Relaxed structures: MgSe

A uniaxial stress strained MgSe along [111]. Positive strain is tensile. The atoms and the rest of the lattice relaxed, so that the only stress is the imposed one.

MgSe (Fm-3m), -1% uniaxial strain along [111], relaxed in r2SCAN (VASP):
{"group": "R-3m", "cell": {"a": 3.872, "c": 9.369}, "sites": [["Mg", "3a", 0, 0, 0], ["Se", "3b", 0, 0, 0.5]]}

MgSe (Fm-3m), -1% uniaxial strain along [111], relaxed in PBEsol (Quantum ESPRESSO):
{"group": "R-3m", "cell": {"a": 3.859, "c": 9.335}, "sites": [["Mg", "3a", 0, 0, 0], ["Se", "3b", 0, 0, 0.5]]}

MgSe (Fm-3m), -1% uniaxial strain along [111], relaxed in PBEsol+D3 (GPAW):
{"group": "R-3m", "cell": {"a": 3.835, "c": 9.279}, "sites": [["Mg", "3a", 0, 0, 0], ["Se", "3b", 0, 0, 0.5]]}

MgSe (Fm-3m), -1% uniaxial strain along [111], relaxed in HSE06 (VASP):
{"group": "R-3m", "cell": {"a": 3.866, "c": 9.355}, "sites": [["Mg", "3a", 0, 0, 0], ["Se", "3b", 0, 0, 0.5]]}

MgSe (Fm-3m), -1% uniaxial strain along [111], relaxed in LDA (SIESTA):
{"group": "R-3m", "cell": {"a": 3.852, "c": 9.318}, "sites": [["Mg", "3a", 0, 0, 0], ["Se", "3b", 0, 0, 0.5]]}

MgSe (Fm-3m), -2% uniaxial strain along [111], relaxed in r2SCAN (VASP):
{"group": "R-3m", "cell": {"a": 3.88, "c": 9.274}, "sites": [["Mg", "3a", 0, 0, 0], ["Se", "3b", 0, 0, 0.5]]}

MgSe (Fm-3m), -2% uniaxial strain along [111], relaxed in PBEsol (Quantum ESPRESSO):
{"group": "R-3m", "cell": {"a": 3.868, "c": 9.241}, "sites": [["Mg", "3a", 0, 0, 0], ["Se", "3b", 0, 0, 0.5]]}

MgSe (Fm-3m), -2% uniaxial strain along [111], relaxed in PBEsol+D3 (GPAW):
{"group": "R-3m", "cell": {"a": 3.845, "c": 9.185}, "sites": [["Mg", "3a", 0, 0, 0], ["Se", "3b", 0, 0, 0.5]]}

MgSe (Fm-3m), -2% uniaxial strain along [111], relaxed in HSE06 (VASP):
{"group": "R-3m", "cell": {"a": 3.875, "c": 9.261}, "sites": [["Mg", "3a", 0, 0, 0], ["Se", "3b", 0, 0, 0.5]]}

MgSe (Fm-3m), -2% uniaxial strain along [111], relaxed in LDA (SIESTA):
{"group": "R-3m", "cell": {"a": 3.862, "c": 9.224}, "sites": [["Mg", "3a", 0, 0, 0], ["Se", "3b", 0, 0, 0.5]]}

MgSe (Fm-3m), -3% uniaxial strain along [111], relaxed in r2SCAN (VASP):
{"group": "R-3m", "cell": {"a": 3.89, "c": 9.18}, "sites": [["Mg", "3a", 0, 0, 0], ["Se", "3b", 0, 0, 0.5]]}

MgSe (Fm-3m), -3% uniaxial strain along [111], relaxed in PBEsol (Quantum ESPRESSO):
{"group": "R-3m", "cell": {"a": 3.878, "c": 9.147}, "sites": [["Mg", "3a", 0, 0, 0], ["Se", "3b", 0, 0, 0.5]]}

MgSe (Fm-3m), -3% uniaxial strain along [111], relaxed in PBEsol+D3 (GPAW):
{"group": "R-3m", "cell": {"a": 3.855, "c": 9.091}, "sites": [["Mg", "3a", 0, 0, 0], ["Se", "3b", 0, 0, 0.5]]}

MgSe (Fm-3m), -3% uniaxial strain along [111], relaxed in HSE06 (VASP):
{"group": "R-3m", "cell": {"a": 3.885, "c": 9.166}, "sites": [["Mg", "3a", 0, 0, 0], ["Se", "3b", 0, 0, 0.5]]}

MgSe (Fm-3m), -3% uniaxial strain along [111], relaxed in LDA (SIESTA):
{"group": "R-3m", "cell": {"a": 3.872, "c": 9.13}, "sites": [["Mg", "3a", 0, 0, 0], ["Se", "3b", 0, 0, 0.5]]}

MgSe (Fm-3m), -3% uniaxial strain along [111], other dimensions held, relaxed in r2SCAN (VASP):
{"group": "R-3m", "cell": {"a": 3.863, "c": 9.18}, "sites": [["Mg", "3a", 0, 0, 0], ["Se", "3b", 0, 0, 0.5]]}

MgSe (Fm-3m), -3% uniaxial strain along [111], other dimensions held, relaxed in PBEsol (Quantum ESPRESSO):
{"group": "R-3m", "cell": {"a": 3.85, "c": 9.147}, "sites": [["Mg", "3a", 0, 0, 0], ["Se", "3b", 0, 0, 0.5]]}

MgSe (Fm-3m), -3% uniaxial strain along [111], other dimensions held, relaxed in PBEsol+D3 (GPAW):
{"group": "R-3m", "cell": {"a": 3.826, "c": 9.091}, "sites": [["Mg", "3a", 0, 0, 0], ["Se", "3b", 0, 0, 0.5]]}

MgSe (Fm-3m), -3% uniaxial strain along [111], other dimensions held, relaxed in HSE06 (VASP):
{"group": "R-3m", "cell": {"a": 3.858, "c": 9.166}, "sites": [["Mg", "3a", 0, 0, 0], ["Se", "3b", 0, 0, 0.5]]}

MgSe (Fm-3m), -3% uniaxial strain along [111], other dimensions held, relaxed in LDA (SIESTA):
{"group": "R-3m", "cell": {"a": 3.842, "c": 9.13}, "sites": [["Mg", "3a", 0, 0, 0], ["Se", "3b", 0, 0, 0.5]]}
